ZrTaAu2 (P4mm)

ZrTaAu2 was built from ZrTiAu2 (P4mm) by replacing Ti by Ta.

Method
We optimised the atoms and lattice with plane-wave r2SCAN in our DFT code, keeping the symmetry. For comparison we relaxed it with PBEsol (our DFT code).

Computing times, on virtual CPUs of a shared AMD EPYC server
Method | k-points | One run
r2SCAN (our DFT code) | 11×11×6 | 45 s on 1 CPU
PBEsol (our DFT code) | 11×11×6 | 31 s on 1 CPU
MS2 (GPAW) | 11×11×6 | not given
mBEEF (VASP) | 11×11×6 | not given
HSE06 (our DFT code) | 9×9×5 | 35 s on 4 CPUs
HSE03 (our DFT code) | 9×9×5 | 36 s on 4 CPUs
One run is the wall time to compute the 4-atom cell from scratch, at fixed geometry with those k-points, plus any analysis of its bands, orbitals and charges, which differs between methods.

The plasma energy is the unscreened one, from the bands' slopes on the Fermi surface, which was sampled on a fine grid of its own, and not on the k-mesh. It is not the plasmon's energy, which is shifted by transitions between bands. Among metals that have been measured, Drude fits to optical data mostly come within 10% of such values for simple and noble metals. They are up to about 40% lower for transition metals and their compounds, and lower still for strongly correlated ones. The mean over directions is a root mean square, and can be far from the value in any one direction: here the values in the basal plane and along c differ by a factor of up to 2.0. Spin-orbit coupling can matter with Au and Ta: in tests on metals with 5d elements, it lowered the plasma energy by 5% typically and 17% at most. The resistivity is only the part that phonons cause in a perfect, ordered crystal, by the Boltzmann equation with harmonic phonons and no thermal expansion. In tests, half of 74 compounds measured 1.1 to 2 times r2SCAN's value, or 1.2 to 2.1 times PBEsol's, in part from their defects. A quarter measured more, carbides often several times as much, and a few about a third less than was computed. Spin-orbit coupling is left out, and can matter with Au or Ta: in tests with Ta, W, Re, Ir and Pt, leaving it out put the resistivity 4 to 36% low. The mean over directions is the inverse of the mean conductivity, and is near a polycrystal's value.

Structure
{"space_group": "P4mm (No. 99)", "abc_angstrom": [3.456, 3.456, 6.241], "angles": [90, 90, 90], "sites": [["Ta", "1b", 0.5, 0.5, 0.2843], ["Zr", "1a", 0, 0, 0.993], ["Au", "1a", 0, 0, 0.5034], ["Au", "1b", 0.5, 0.5, 0.7534]]}

Properties
Formation energy (eV/atom): r2SCAN gives −0.325, PBEsol gives −0.325
Volume per atom (Å³): r2SCAN gives 18.63, PBEsol gives 18.21
Resistivity from phonons at 300 K (mean over directions), in μΩ cm: r2SCAN gives 28.6, PBEsol gives 30.7
Drude plasma energy (mean over directions), in eV: r2SCAN gives 3.36, PBEsol gives 3.33

It has no band gap in r2SCAN, and the states at the Fermi level are mainly Ta d and Zr d. It has none in HSE06 or HSE03 either. The force field EAM has no result, as it relaxes the crystal to another structure.

Stability
At 0 K, r2SCAN finds no imaginary vibration in a supercell of 128 atoms.